Relaxed structures: SiO2

Films of SiO2 with (100) faces were cut to different thicknesses. Each has the bulk's composition, and bare surfaces. The in-plane lattice was held at the bulk's, and all atoms relaxed.

The (100) surface of SiO2 (P21), 13.1 Å film, relaxed in PBEsol (VASP):
36
Lattice="5.093 0 0 0 8.3368 0 0 0 25.1657" pbc="T T F"
O 2.233 4.984 6.675
O 2.191 2.233 7.235
O 0.783 8.253 7.488
Si 2.135 0.733 7.617
Si 2.426 3.902 7.75
O 3.353 8.216 8.127
O 3.89 3.673 8.495
Si 4.829 7.705 8.638
O 4.871 6.137 8.833
O 1.374 3.929 9.052
Si 4.995 4.555 9.258
O 0.142 0.202 9.967
O 4.706 4.543 10.876
Si 4.875 0.461 11.545
O 4.89 2.049 11.8
O 3.4 8.18 11.807
Si 5.037 3.619 12.157
O 0.862 8.036 12.469
O 1.452 3.868 12.697
Si 2.371 7.788 13.009
O 4.008 4.012 13.359
O 2.517 6.217 13.365
Si 2.532 4.629 13.62
O 2.701 0.375 14.29
O 2.172 4.371 15.199
Si 2.412 0.387 15.908
O 0.94 8.098 16.114
O 2.536 1.969 16.332
Si 2.578 3.536 16.527
O 3.518 7.842 16.671
O 4.054 4.047 17.038
Si 4.982 8.07 17.416
Si 0.18 4.902 17.548
O 1.531 4.085 17.677
O 0.123 6.401 17.931
O 0.081 0.816 18.491
